Crystal record: La3Ni3Zn (Cmcm)

The starting structure is Materials Project mp-18573.

VASP relaxed the atoms and the lattice in PBE, with PBE PAW potentials (Ni_pv, Zn, La), a 520 eV cutoff, Gaussian smearing of 0.1 eV and 7×7×2 k-points along the computed cell's own vectors. The spins are collinear and spin–orbit coupling is left out, so no moment has an orbital part. An atom's moment is the part within a sphere round it, so the atoms' moments needn't add up to the cell's.

Computing times, on virtual CPUs of a shared Intel Xeon server
Method | k-points | Work | Runs | Total CPU time
PBE (VASP) | 7×7×2 | 1 cell of 14 atoms, relaxed | 8 | 37 h
A total includes any relaxation, mostly from another method's geometry, and further runs for band edges, spin states, other properties or references, whose cells and meshes can differ.

The PBE formation energy is against the pure elements, each relaxed by the same method, and has no fitted corrections. In a test on known compounds, such values lay typically 0.05 eV per atom from measured enthalpies, and over 0.18 in one case of ten. It doesn't show whether the crystal is stable against other compounds.

The crystal is orthorhombic (Cmcm). Its 14-atom cell in fractional coordinates:
a, b, c = 5.555, 5.555, 13.59 Å; α, β, γ = 90°, 90°, 134.77°
Ni 0.7125 0.2875 0.25
Ni 0.2875 0.7125 0.75
Ni 0.4253 0.5747 0.9134
Ni 0.5747 0.4253 0.0866
Ni 0.5747 0.4253 0.4134
Ni 0.4253 0.5747 0.5866
Zn 0 0 0.5
Zn 0 0 0
La 0.2902 0.7098 0.3963
La 0.7098 0.2902 0.6037
La 0.9901 0.0099 0.75
La 0.0099 0.9901 0.25
La 0.7098 0.2902 0.8963
La 0.2902 0.7098 0.1037

Spin moments in μB, in the same order of atoms:
PBE: 0.00 0.00 0.00 0.00 0.00 0.00 0.00 0.00 0.00 0.00 0.00 0.00 0.00 0.00

Property | Method and value
Net spin moment of the 14-atom cell | PBE gives 0.00 μB
Formation energy | PBE gives −0.353 eV/atom
Volume | PBE gives 21.26 Å³ per atom

In PBE the state given has no atom with a moment of 0.1 μB or more, and no gap or one of under 0.1 eV. Its spins started with sizes of 1.5 μB on Ni. The crystal was first relaxed from a start with parallel spins, and two other patterns of signs were then tried at that geometry. Both ended with much the same moments as the first. An order that wasn't tried may lie lower. The relaxation kept the symmetry of the atoms and their starting spins. Any distortions of under 0.02 Å were then averaged out.